Y2Sc2Cu4O4TeSe3 (I4mm)

Y2Sc2Cu4O4TeSe3 was modelled from YScCu2O2Se2 (P4mm) by replacing 25% of the Se by Te in an ordered pattern.

Structure relaxed by r2SCAN in the program VASP. Also run on that structure: the hybrid HSE06 (VASP). Relaxed separately: PBEsol (VASP) and the machine-learned potential SevenNet-0.

Computing times, on virtual CPUs of a shared Intel Xeon server
Method | k-points | One run
r2SCAN (VASP) | 5×5×5 | 4.6 min on 8 CPUs
PBEsol (VASP) | 5×5×5 | 4.2 min on 2 CPUs
SCAN (VASP) | 5×5×5 | 7.8 min on 4 CPUs
MS0 (VASP) | 5×5×5 | 11 min on 4 CPUs
HSE06 (VASP) | 3×3×3 | 14 min on 16 CPUs
SevenNet-0 | n/a | under 1 s on 1 CPU
One run is the wall time to compute the 16-atom cell from scratch, at fixed geometry with those k-points, plus any analysis of its bands, orbitals and charges, which differs between methods.

Spin-orbit coupling is left out of the properties listed below, though the crystal holds Te.

{"space_group": "I4mm (No. 107)", "abc_angstrom": [5.388, 5.388, 17.822], "angles": [90, 90, 90], "sites": [["O", "8c", 0.2505, 0.2505, 0.4333], ["Sc", "4b", 0, 0.5, 0.3818], ["Cu", "8c", 0.2564, 0.2564, 0.182], ["Te", "2a", 0, 0, 0.2796], ["Se", "2a", 0, 0, 0.7763], ["Se", "4b", 0, 0.5, 0.0895], ["Y", "2a", 0, 0, 0.9996], ["Y", "2a", 0, 0, 0.4992]]}

Y has 4 O at 2.24 Å; Sc has 4 O at 2.11 Å.

At 0 K, SevenNet-0 finds no imaginary vibration in a supercell of 64 atoms.

Property | r2SCAN | HSE06 | PBEsol | SevenNet-0
Band gap (eV) | 1.23 | 1.87 | 1.01 | n/a
Formation energy (eV/atom) | −2.075 | n/a | −1.919 | −1.870
Volume per atom (Å³) | 16.17 | n/a | 15.67 | 16.31
Bulk modulus (GPa) | n/a | n/a | n/a | 77
Harmonic-mean electron mass (m_e) | 1.786 | n/a | 1.787 | n/a

In r2SCAN the gap is indirect; the valence edge is mainly Cu d and Se p; the conduction edge is mainly Sc d.